Relaxed structures: VRu2Si

Superlattices of VRu2Si and VRu2Zn were built with (001) interfaces. Each has n planes of Si and then n of Zn, and n was varied. Indices refer to the conventional cell of the ordered crystal (Fm-3m). Each stands free: its atoms and lattice relaxed, so the two kinds of layer share one in-plane lattice. The two pure crystals are given unstrained, in the same structure.

VRu2Si (Fm-3m), spin-polarized, not the ground state, relaxed in r2SCAN (VASP):
{"group": "Fm-3m", "cell": {"a": 5.906}, "sites": [["Ru", "8c", 0.25, 0.25, 0.25], ["Si", "4b", 0, 0, 0.5], ["V", "4a", 0, 0, 0]]}

VRu2Si (Fm-3m), spin-polarized, not the ground state, relaxed in PBEsol (VASP):
{"group": "Fm-3m", "cell": {"a": 5.874}, "sites": [["Ru", "8c", 0.25, 0.25, 0.25], ["Si", "4b", 0, 0, 0.5], ["V", "4a", 0, 0, 0]]}

V2Ru4ZnSi (P4/mmm), 1 + 1 superlattice, relaxed in PBEsol (VASP):
{"group": "P4/mmm", "cell": {"a": 4.169, "c": 5.912}, "sites": [["Ru", "4i", 0, 0.5, 0.2554], ["Si", "1b", 0, 0, 0.5], ["V", "1a", 0, 0, 0], ["V", "1d", 0.5, 0.5, 0.5], ["Zn", "1c", 0.5, 0.5, 0]]}

V2Ru4ZnSi (P4/nmm), 2 + 2 superlattice, relaxed in PBEsol (VASP):
{"group": "P4/nmm", "origin": 2, "cell": {"a": 4.165, "c": 11.866}, "sites": [["Ru", "2a", 0.25, 0.75, 0], ["Ru", "2b", 0.25, 0.75, 0.5], ["Ru", "4f", 0.25, 0.75, 0.2562], ["Si", "2c", 0.25, 0.25, 0.3762], ["V", "2c", 0.25, 0.25, 0.1193], ["V", "2c", 0.25, 0.25, 0.6295], ["Zn", "2c", 0.25, 0.25, 0.8724]]}

VRu2Zn (Fm-3m), relaxed in r2SCAN (VASP):
{"group": "Fm-3m", "cell": {"a": 5.97}, "sites": [["Ru", "8c", 0.25, 0.25, 0.25], ["V", "4a", 0, 0, 0], ["Zn", "4b", 0, 0, 0.5]]}

VRu2Zn (Fm-3m), relaxed in PBEsol (VASP):
{"group": "Fm-3m", "cell": {"a": 5.938}, "sites": [["Ru", "8c", 0.25, 0.25, 0.25], ["V", "4a", 0, 0, 0], ["Zn", "4b", 0, 0, 0.5]]}
